Relaxed structures: CaPd2Si2

Films of CaPd2Si2 with (100) faces were cut to different thicknesses. Each has the bulk's composition, and bare surfaces. Indices refer to the conventional cell of the ordered crystal (I4/mmm). The in-plane lattice was held at the bulk's, and all atoms relaxed.

The (100) surface of CaPd2Si2 (I4/mmm), 4.2 Å film, relaxed in PBEsol (VASP):
10
Lattice="9.8626 0 0 0 4.1597 0 0 0 15.0799" pbc="T T F"
Si 1.188 2.08 6.415
Si 8.675 2.08 6.415
Ca 4.931 2.08 6.601
Pd 2.31 0 6.674
Pd 7.553 0 6.674
Pd 2.621 2.08 8.405
Pd 7.241 2.08 8.405
Ca 0 0 8.478
Si 3.743 0 8.665
Si 6.119 0 8.665

The (100) surface of CaPd2Si2 (I4/mmm), 6.2 Å film, relaxed in PBEsol (VASP):
15
Lattice="9.8626 0 0 0 4.1597 0 0 0 17.1597" pbc="T T F"
Si 1.237 2.08 6.418
Si 8.626 2.08 6.418
Ca 4.931 2.08 6.551
Pd 2.324 0 6.695
Pd 7.538 0 6.695
Ca 0 0 8.58
Si 3.762 0 8.58
Si 6.1 0 8.58
Pd 2.48 2.08 8.58
Pd 7.383 2.08 8.58
Pd 2.324 0 10.465
Pd 7.538 0 10.465
Ca 4.931 2.08 10.609
Si 1.237 2.08 10.742
Si 8.626 2.08 10.742

The (100) surface of CaPd2Si2 (I4/mmm), 8.3 Å film, relaxed in PBEsol (VASP):
20
Lattice="9.8626 0 0 0 4.1597 0 0 0 19.2396" pbc="T T F"
Si 1.221 2.08 6.393
Si 8.641 2.08 6.393
Ca 4.931 2.08 6.58
Pd 2.316 0 6.692
Pd 7.547 0 6.692
Ca 0 0 8.556
Si 3.747 0 8.588
Si 6.116 0 8.588
Pd 2.484 2.08 8.581
Pd 7.378 2.08 8.581
Pd 2.447 0 10.659
Pd 7.416 0 10.659
Si 1.184 2.08 10.652
Ca 4.931 2.08 10.684
Si 8.678 2.08 10.652
Pd 2.616 2.08 12.547
Pd 7.247 2.08 12.547
Ca 0 0 12.659
Si 3.71 0 12.847
Si 6.153 0 12.847
